Magnetic moments of Na3MnO3 (P21/c)

The starting structure is Materials Project mp-755984.

Method
VASP relaxed the atoms and the lattice in PBE+U, with PBE PAW potentials (O, Na_pv, Mn_pv), a 520 eV cutoff, Gaussian smearing of 0.05 eV, U = 3.9 eV on Mn d and 4×2×4 k-points along the computed cell's own vectors. r2SCAN was run once at that geometry, with no U, from the same starting spins. The spins are collinear and spin–orbit coupling is left out, so no moment has an orbital part. An atom's moment is the part within a sphere round it, so the atoms' moments needn't add up to the cell's. In a test, such moments on V to Ni lay typically 0.2 to 0.4 μB from measured ordered moments. In a test, a search of spin orders like the one below ended with antiparallel spins for three in four known antiferromagnets, and with parallel ones for seven in eight ferromagnets.

Computing times, on virtual CPUs of a shared server
Method | k-points | Work | Runs | Total CPU time
PBE+U (VASP) | 4×2×4 | 1 cell of 28 atoms, relaxed | 6 | 3.6 h
r2SCAN (VASP) | 4×2×4 | 1 cell of 28 atoms, fixed geometry | 1 | 72 min
A total includes any relaxation, mostly from another method's geometry, and further runs for band edges, spin states, other properties or references, whose cells and meshes can differ.

The PBE+U formation energy is against the pure elements, each relaxed by the same method but with no U on Mn. It includes the fitted corrections of Wang et al. (2021) that the Materials Project uses: −0.687 eV for each O and −1.668 eV for each Mn. In a test on known compounds, such values lay typically 0.05 eV per atom from measured enthalpies, and over 0.18 in one case of ten. It doesn't show whether the crystal is stable against other compounds.

Structure
The crystal is monoclinic (P21/c). Its 28-atom cell in POSCAR format:
Na3MnO3
1.0
6.0713 0 -0.0468
0 10.9455 0
-0.2303 0 6.0157
O Na Mn
12 12 4
Direct
0.8943 0.5888 0.3957
0.1057 0.0888 0.1043
0.8943 0.9112 0.8957
0.1057 0.4112 0.6043
0.7064 0.127 0.3287
0.2936 0.627 0.1713
0.7064 0.373 0.8287
0.2936 0.873 0.6713
0.6856 0.8709 0.2995
0.3144 0.3709 0.2005
0.6856 0.6291 0.7995
0.3144 0.1291 0.7005
0.944 0.7234 0.0934
0.944 0.7766 0.5934
0.056 0.2234 0.4066
0.056 0.2766 0.9066
0.6431 0.5012 0.1472
0.6431 0.9988 0.6472
0.3569 0.0012 0.3528
0.3569 0.4988 0.8528
0.5112 0.2248 0.0236
0.4888 0.7248 0.4764
0.5112 0.2752 0.5236
0.4888 0.7752 0.9764
0.1641 0.5001 0.3305
0.1641 0.9999 0.8305
0.8359 0.0001 0.1695
0.8359 0.4999 0.6695

Spin moments in μB, in the same order of atoms:
PBE+U: 0.00 0.00 0.00 0.00 0.00 0.00 0.00 0.00 0.00 0.00 0.00 0.00 0.00 0.00 0.00 0.00 0.00 0.00 0.00 0.00 0.00 0.00 0.00 0.00 3.74 3.74 −3.74 −3.74
r2SCAN: 0.00 0.00 0.00 0.00 −0.04 0.04 −0.04 0.04 −0.04 0.04 −0.04 0.04 0.00 0.00 0.00 0.00 0.00 0.00 0.00 0.00 0.00 0.00 0.00 0.00 3.56 3.56 −3.56 −3.56

Results
Property | Method and value
Net spin moment of the 28-atom cell | PBE+U gives 0.00 μB, r2SCAN gives 0.00 μB
Formation energy | PBE+U gives −1.776 eV/atom
Volume | PBE+U gives 14.27 Å³ per atom

In PBE+U the state given has antiparallel spins that cancel, and a gap at the computed k-points. Its spins started with sizes of 5 μB on Mn. The crystal was first relaxed from a start with parallel spins, and two other patterns of signs were then tried at that geometry. The lower lay 8 meV per atom of Mn below the first state, so it was relaxed in its turn and is the one given. The first had parallel spins, with a net moment of 16.00 μB for this cell. So small a difference leaves the true order open. The relaxation kept the symmetry of the atoms and their starting spins. Any distortions of under 0.02 Å were then averaged out.